Computed properties of NiSnSb2 (R3m)

The starting structure is that of AlSb (F-43m), with Al replaced by equal parts of Ni and Sn in one ordered arrangement.

The geometry is from PBEsol (VASP, 450 eV cutoff) under symmetry constraints. Values from the machine-learned potential SevenNet-0 follow a separate relaxation.

Computing times, on virtual CPUs of a shared server
Method | k-points | One run
PBEsol (VASP) | 10×10×10 | 2.6 min on 1 CPU
SevenNet-0 | n/a | under 1 s on 1 CPU
One run is the wall time to compute the 4-atom cell from scratch, at fixed geometry with those k-points, plus any analysis of its bands, orbitals and charges, which differs between methods.

The density of states is a broadened average over interpolated bands, and can be 20% or more from the value at the Fermi level itself. The properties listed below are for a state with no moment on Ni. The Fermi velocity is from interpolated bands, which at times puts it 10 to 20% too low.

Property | Method and value
Formation energy (eV/atom) | PBEsol gives 0.112, SevenNet-0 gives 0.072
Volume per atom (Å³) | PBEsol gives 27.59, SevenNet-0 gives 28.76
Bulk modulus (GPa) | SevenNet-0 gives 50
Density of states at E_F (states/eV per atom) | PBEsol gives 0.63
Shear modulus (GPa) | SevenNet-0 gives 6
Debye temperature from elasticity (K) | SevenNet-0 gives 112
Highest phonon at Γ (cm⁻¹) | SevenNet-0 gives 226
Mean Fermi velocity (10⁵ m/s) | PBEsol gives 5.7

It has no band gap in PBEsol, and the states at the Fermi level are mainly Ni d and Sb p.

At 0 K, local-orbital PBE in the program SIESTA finds no imaginary vibration at the zone centre. In PBEsol it is unstable against its elements.

{"space_group": "R3m (No. 160, hexagonal axes)", "abc_angstrom": [4.215, 4.215, 21.515], "angles": [90, 90, 120], "sites": [["Ni", "3a", 0, 0, 0.0058], ["Sn", "3a", 0, 0, 0.4922], ["Sb", "3a", 0, 0, 0.359], ["Sb", "3a", 0, 0, 0.8929]]}